Crystal record: Bi3Te2Se (P3m1)

The starting structure is that of BiTe (P-3m1), with 1/3 of the Te replaced by Se in one ordered arrangement.

VASP relaxed the cell in PBE+D3(BJ), with PBE PAW potentials (Se, Te, Bi_d), a 450 eV cutoff, Gaussian smearing of 0.02 eV. That geometry also served for the hybrid HSE06@PBE (GPAW). A copy was also relaxed with the machine-learned potential PET-MAD-S 1.6+D3(BJ).

Computing times, on virtual CPUs of a shared server
Method | k-points | One run
PBE+D3(BJ) (VASP) | 6×6×1 | not given
r2SCAN+D4 (VASP) | 6×6×1 | not given
HSE06@PBE (GPAW) | 4×4×1 | 3.1 min on 4 CPUs
PET-MAD-S 1.6+D3(BJ) | n/a | under 1 s on 1 CPU
One run is the wall time to compute the 12-atom cell from scratch, at fixed geometry with those k-points, plus any analysis of its bands, orbitals and charges, which differs between methods.

The HSE06@PBE k-mesh misses a band edge, which was reached by a step of 0.31 eV along the PBE+D3(BJ) bands. Spin-orbit coupling is left out of the properties listed below, though the crystal holds Bi and Te.

The crystal is trigonal (P3m1). Its primitive cell in POSCAR format:
Bi3Te2Se
1.0
2.1818 -3.7791 0
2.1818 3.7791 0
0 0 23.3035
Se Te Bi
2 4 6
Direct
0.3333 0.6667 0.9407
0 0 0.6415
0.6667 0.3333 0.0427
0 0 0.3674
0.6667 0.3333 0.7911
0.3333 0.6667 0.2054
0.3333 0.6667 0.7048
0.6667 0.3333 0.2917
0 0 0.117
0 0 0.8786
0.6667 0.3333 0.5462
0.3333 0.6667 0.4728

Property | Method and value
Band gap (eV) | PBE+D3(BJ) gives 0.19, HSE06@PBE gives 0.33
Formation energy (eV/atom) | PBE+D3(BJ) gives −0.234, PET-MAD-S 1.6+D3(BJ) gives −0.277
Volume per atom (Å³) | PBE+D3(BJ) gives 32.02, PET-MAD-S 1.6+D3(BJ) gives 33.16
Bulk modulus (GPa) | PET-MAD-S 1.6+D3(BJ) gives 31

The tight-binding model GFN1-xTB disagrees on the bulk modulus, giving 63 GPa.

At 0 K, PET-MAD-S 1.6+D3(BJ) finds no imaginary vibration in a supercell of 48 atoms.